Relaxed structures: Ga2AsSb

A uniaxial stress strained Ga2AsSb along [0001]. Positive strain is tensile. Indices refer to the conventional cell of the ordered crystal (R3m). On the cubic axes of the simpler crystal in which As and Sb aren't told apart, [0001] is of the type <111>. The atoms and the rest of the lattice relaxed, so that the only stress is the imposed one.

Ga2AsSb (R3m), +1.5% uniaxial strain along [0001], relaxed in r2SCAN:
{"group": "R3m", "cell": {"a": 4.166, "c": 41.56}, "sites": [["As", "3a", 0, 0, 0.3099], ["As", "3a", 0, 0, 0.5645], ["Ga", "3a", 0, 0, 0.2501], ["Ga", "3a", 0, 0, 0.505], ["Ga", "3a", 0, 0, 0.7505], ["Ga", "3a", 0, 0, 0.9955], ["Sb", "3a", 0, 0, 0.06], ["Sb", "3a", 0, 0, 0.8145]]}

Ga2AsSb (R3m), +1.5% uniaxial strain along [0001], relaxed in PBEsol:
{"group": "R3m", "cell": {"a": 4.156, "c": 41.429}, "sites": [["As", "3a", 0, 0, 0.4354], ["As", "3a", 0, 0, 0.69], ["Ga", "3a", 0, 0, 0.0046], ["Ga", "3a", 0, 0, 0.2495], ["Ga", "3a", 0, 0, 0.4949], ["Ga", "3a", 0, 0, 0.7499], ["Sb", "3a", 0, 0, 0.1855], ["Sb", "3a", 0, 0, 0.9401]]}

Ga2AsSb (R3m), +3% uniaxial strain along [0001], relaxed in r2SCAN:
{"group": "R3m", "cell": {"a": 4.157, "c": 42.174}, "sites": [["As", "3a", 0, 0, 0.3097], ["As", "3a", 0, 0, 0.5643], ["Ga", "3a", 0, 0, 0.2502], ["Ga", "3a", 0, 0, 0.5052], ["Ga", "3a", 0, 0, 0.7507], ["Ga", "3a", 0, 0, 0.9957], ["Sb", "3a", 0, 0, 0.0599], ["Sb", "3a", 0, 0, 0.8144]]}

Ga2AsSb (R3m), +3% uniaxial strain along [0001], relaxed in PBEsol:
{"group": "R3m", "cell": {"a": 4.145, "c": 42.041}, "sites": [["As", "3a", 0, 0, 0.3098], ["As", "3a", 0, 0, 0.5644], ["Ga", "3a", 0, 0, 0.2502], ["Ga", "3a", 0, 0, 0.5053], ["Ga", "3a", 0, 0, 0.7507], ["Ga", "3a", 0, 0, 0.9956], ["Sb", "3a", 0, 0, 0.0598], ["Sb", "3a", 0, 0, 0.8143]]}

Ga2AsSb (R3m), +4.5% uniaxial strain along [0001], relaxed in r2SCAN:
{"group": "R3m", "cell": {"a": 4.148, "c": 42.788}, "sites": [["As", "3a", 0, 0, 0.3095], ["As", "3a", 0, 0, 0.5642], ["Ga", "3a", 0, 0, 0.2503], ["Ga", "3a", 0, 0, 0.5053], ["Ga", "3a", 0, 0, 0.7508], ["Ga", "3a", 0, 0, 0.9957], ["Sb", "3a", 0, 0, 0.0598], ["Sb", "3a", 0, 0, 0.8143]]}

Ga2AsSb (R3m), +4.5% uniaxial strain along [0001], relaxed in PBEsol:
{"group": "R3m", "cell": {"a": 4.134, "c": 42.654}, "sites": [["As", "3a", 0, 0, 0.3096], ["As", "3a", 0, 0, 0.5642], ["Ga", "3a", 0, 0, 0.2503], ["Ga", "3a", 0, 0, 0.5055], ["Ga", "3a", 0, 0, 0.7509], ["Ga", "3a", 0, 0, 0.9957], ["Sb", "3a", 0, 0, 0.0597], ["Sb", "3a", 0, 0, 0.8142]]}

Ga2AsSb (R3m), +4.5% uniaxial strain along [0001], other dimensions held, relaxed in r2SCAN:
{"group": "R3m", "cell": {"a": 4.178, "c": 42.788}, "sites": [["As", "3a", 0, 0, 0.3096], ["As", "3a", 0, 0, 0.5642], ["Ga", "3a", 0, 0, 0.2502], ["Ga", "3a", 0, 0, 0.5052], ["Ga", "3a", 0, 0, 0.7507], ["Ga", "3a", 0, 0, 0.9957], ["Sb", "3a", 0, 0, 0.06], ["Sb", "3a", 0, 0, 0.8144]]}

Ga2AsSb (R3m), +4.5% uniaxial strain along [0001], other dimensions held, relaxed in PBEsol:
{"group": "R3m", "cell": {"a": 4.168, "c": 42.654}, "sites": [["As", "3a", 0, 0, 0.3096], ["As", "3a", 0, 0, 0.5643], ["Ga", "3a", 0, 0, 0.2503], ["Ga", "3a", 0, 0, 0.5053], ["Ga", "3a", 0, 0, 0.7508], ["Ga", "3a", 0, 0, 0.9956], ["Sb", "3a", 0, 0, 0.0598], ["Sb", "3a", 0, 0, 0.8143]]}
